Relaxed structures: ZrNbN2

Films of ZrNbN2 with (11-20) faces were cut to different thicknesses. Each has the bulk's composition, and bare surfaces. The in-plane lattice was held at the bulk's, and all atoms relaxed.

The (11-20) surface of ZrNbN2 (P-6m2), 4.6 Å film, relaxed in PBE (VASP):
12
Lattice="5.5707 0 0 0 5.3171 0 0 0 16.0698" pbc="T T F"
Zr 0 1.159 6.531
N 1.434 2.666 6.587
N 4.137 2.666 6.587
Nb 2.785 4.11 6.675
N 1.4 0.048 8.035
N 4.17 0.048 8.035
Nb 2.785 1.627 8.035
Zr 0 3.661 8.035
Nb 2.785 4.11 9.394
Zr 0 1.159 9.539
N 1.434 2.666 9.483
N 4.137 2.666 9.483

The (11-20) surface of ZrNbN2 (P-6m2), 6.1 Å film, relaxed in PBE (VASP):
16
Lattice="5.5707 0 0 0 5.3171 0 0 0 17.6048" pbc="T T F"
Zr 0 1.153 6.506
N 1.445 2.656 6.602
N 4.126 2.656 6.602
Nb 2.785 4.146 6.668
N 1.436 0.014 7.955
N 4.135 0.014 7.955
Nb 2.785 1.691 8.027
Zr 0 3.621 8.011
Zr 0 0.963 9.594
Nb 2.785 4.35 9.578
N 1.436 2.672 9.65
N 4.135 2.672 9.65
Nb 2.785 1.488 10.937
N 1.445 5.315 11.003
N 4.126 5.315 11.003
Zr 0 3.811 11.099

The (11-20) surface of ZrNbN2 (P-6m2), 7.7 Å film, relaxed in PBE (VASP):
20
Lattice="5.5707 0 0 0 5.3171 0 0 0 19.1397" pbc="T T F"
Zr 0 1.145 6.487
N 1.455 2.646 6.601
N 4.115 2.646 6.601
Nb 2.785 4.166 6.654
N 1.443 0.004 7.979
N 4.128 0.004 7.979
Zr 0 3.603 7.97
Nb 2.785 1.703 8.057
Zr 0 0.959 9.57
N 1.447 2.665 9.57
N 4.124 2.665 9.57
Nb 2.785 4.41 9.57
Nb 2.785 1.703 11.083
N 1.443 0.004 11.161
N 4.128 0.004 11.161
Zr 0 3.603 11.169
N 1.455 2.646 12.539
N 4.115 2.646 12.539
Nb 2.785 4.166 12.486
Zr 0 1.145 12.653

The (11-20) surface of ZrNbN2 (P-6m2), 9.2 Å film, relaxed in PBE (VASP):
24
Lattice="5.5707 0 0 0 5.3171 0 0 0 20.6746" pbc="T T F"
Zr 0 1.15 6.477
N 1.451 2.652 6.592
N 4.119 2.652 6.592
Nb 2.785 4.174 6.666
N 1.44 0.003 7.975
N 4.13 0.003 7.975
Nb 2.785 1.713 8.049
Zr 0 3.596 7.975
Zr 0 0.921 9.536
N 1.45 2.653 9.587
N 4.12 2.653 9.587
Nb 2.785 4.414 9.586
Nb 2.785 1.756 11.089
Zr 0 3.579 11.139
N 1.45 5.312 11.088
N 4.12 5.312 11.088
Nb 2.785 4.372 12.626
Zr 0 0.938 12.7
N 1.44 2.662 12.7
N 4.13 2.662 12.7
Nb 2.785 1.515 14.009
N 1.451 5.311 14.083
N 4.119 5.311 14.083
Zr 0 3.808 14.197
